Relaxed structures: HfGeO4

In HfGeO4, a fraction x of the Ge atoms was replaced by Sn. Every composition used one cell of 12 atoms with 2 of these sites, and the atoms and the lattice relaxed.

HfGeO4 (Cmmm), relaxed in PBEsol (VASP):
{"group": "Cmmm", "cell": {"a": 6.5, "b": 6.627, "c": 3.043}, "sites": [["Ge", "2a", 0, 0, 0], ["Hf", "2c", 0, 0.5, 0.5], ["O", "4g", 0.209, 0.5, 0], ["O", "4j", 0, 0.1849, 0.5]]}

Hf2SnGeO8 (Immm), relaxed in PBEsol (VASP):
{"group": "Immm", "cell": {"a": 6.242, "b": 6.656, "c": 6.7}, "sites": [["Ge", "2b", 0, 0.5, 0.5], ["Hf", "4f", 0.2495, 0, 0.5], ["O", "4g", 0, 0.3031, 0], ["O", "4h", 0, 0.2043, 0.5], ["O", "8m", 0.2314, 0.5, 0.3108], ["Sn", "2a", 0, 0, 0]]}

HfSnO4 (Cmmm), relaxed in PBEsol (VASP):
{"group": "Cmmm", "cell": {"a": 6.774, "b": 6.825, "c": 3.195}, "sites": [["Hf", "2c", 0, 0.5, 0.5], ["O", "4g", 0.194, 0.5, 0], ["O", "4j", 0, 0.1953, 0.5], ["Sn", "2a", 0, 0, 0]]}
